Relaxed structures: SnMoS4

In strained SnMoS4, one Sn atom in 4 was replaced by Sc, Hf or Bi. All runs used one cell of 24 atoms, in which the atoms and the lattice normal to the strained plane relaxed.

SnMoS4 (P-6m2), under -2% of biaxial strain in the (0001) plane, relaxed in PBE+D3(BJ) (VASP):
{"group": "P-6m2", "cell": {"a": 3.3, "c": 11.963}, "sites": [["Mo", "1b", 0, 0, 0.5], ["S", "2g", 0, 0, 0.1385], ["S", "2h", "1/3", "2/3", 0.3731], ["Sn", "1c", "1/3", "2/3", 0]]}

Sc substituting for Sn in SnMoS4 (P-6m2), under -2% of biaxial strain in the (0001) plane, 1 in 4, relaxed in PBE+D3(BJ) (VASP):
{"group": "P-6m2", "cell": {"a": 6.599, "c": 12.084}, "sites": [["Mo", "1d", "1/3", "2/3", 0.5], ["Mo", "3k", 0.3333, 0.1666, 0.5], ["S", "2g", 0, 0, 0.3745], ["S", "2h", "1/3", "2/3", 0.1381], ["S", "6n", 0.0001, 0.5001, 0.3745], ["S", "6n", 0.328, 0.164, 0.1384], ["Sc", "1a", 0, 0, 0], ["Sn", "3j", 0.5016, 0.0032, 0]]}

Hf substituting for Sn in SnMoS4 (P-6m2), under -2% of biaxial strain in the (0001) plane, 1 in 4, relaxed in PBE+D3(BJ) (VASP):
{"group": "P-6m2", "cell": {"a": 6.599, "c": 12.038}, "sites": [["Hf", "1a", 0, 0, 0], ["Mo", "1d", "1/3", "2/3", 0.5], ["Mo", "3k", 0.3333, 0.1666, 0.5], ["S", "2g", 0, 0, 0.3739], ["S", "2h", "1/3", "2/3", 0.1387], ["S", "6n", 0.0001, 0.5001, 0.374], ["S", "6n", 0.3279, 0.164, 0.1381], ["Sn", "3j", 0.0011, 0.5006, 0]]}

Bi substituting for Sn in SnMoS4 (P-6m2), under -2% of biaxial strain in the (0001) plane, 1 in 4, spin-polarized, relaxed in PBE+D3(BJ) (VASP):
{"group": "P-6m2", "cell": {"a": 6.599, "c": 12.112}, "sites": [["Bi", "1a", 0, 0, 0], ["Mo", "1d", "1/3", "2/3", 0.5], ["Mo", "3k", 0.3333, 0.1666, 0.5], ["S", "2g", 0, 0, 0.3748], ["S", "2h", "1/3", "2/3", 0.1358], ["S", "6n", 0.0003, 0.5002, 0.3748], ["S", "6n", 0.3487, 0.1744, 0.1441], ["Sn", "3j", 0.502, 0.004, 0]]}
